Relaxed structures: NbN

In NbN, one N atom in 18 was replaced by Si or S. All runs used one cell of 36 atoms, in which the atoms and the lattice relaxed.

Si substituting for N in NbN (I41md), 1 in 18, relaxed in PBE (VASP):
{"group": "Imm2", "cell": {"a": 8.773, "b": 8.846, "c": 10.449}, "sites": [["N", "2a", 0, 0, 0.1631], ["N", "4c", 0.1639, 0, 0.9134], ["N", "4c", 0.1669, 0.5, 0.6697], ["N", "4d", 0, 0.1616, 0.4145], ["N", "4d", 0, 0.3298, 0.1642], ["N", "8e", 0.1645, 0.3349, 0.9175], ["N", "8e", 0.1676, 0.1638, 0.6644], ["Nb", "2a", 0, 0, 0.5827], ["Nb", "2b", 0, 0.5, 0.8369], ["Nb", "4c", 0.1657, 0.5, 0.0841], ["Nb", "4c", 0.1666, 0, 0.3338], ["Nb", "4d", 0, 0.1654, 0.8351], ["Nb", "4d", 0, 0.327, 0.5945], ["Nb", "8e", 0.1673, 0.1655, 0.0814], ["Nb", "8e", 0.1729, 0.3223, 0.3284], ["Si", "2b", 0, 0.5, 0.4196]]}

S substituting for N in NbN (I41md), 1 in 18, relaxed in PBE (VASP):
{"group": "Imm2", "cell": {"a": 8.773, "b": 8.832, "c": 10.404}, "sites": [["N", "2a", 0, 0, 0.1637], ["N", "4c", 0.1651, 0, 0.9139], ["N", "4c", 0.1665, 0.5, 0.6683], ["N", "4d", 0, 0.1632, 0.4142], ["N", "4d", 0, 0.33, 0.1645], ["N", "8e", 0.1653, 0.3344, 0.9162], ["N", "8e", 0.1672, 0.1651, 0.6644], ["Nb", "2a", 0, 0, 0.5828], ["Nb", "2b", 0, 0.5, 0.8356], ["Nb", "4c", 0.166, 0.5, 0.0849], ["Nb", "4c", 0.1665, 0, 0.334], ["Nb", "4d", 0, 0.1654, 0.835], ["Nb", "4d", 0, 0.3277, 0.5928], ["Nb", "8e", 0.1668, 0.1658, 0.0825], ["Nb", "8e", 0.1729, 0.3244, 0.3298], ["S", "2b", 0, 0.5, 0.4181]]}
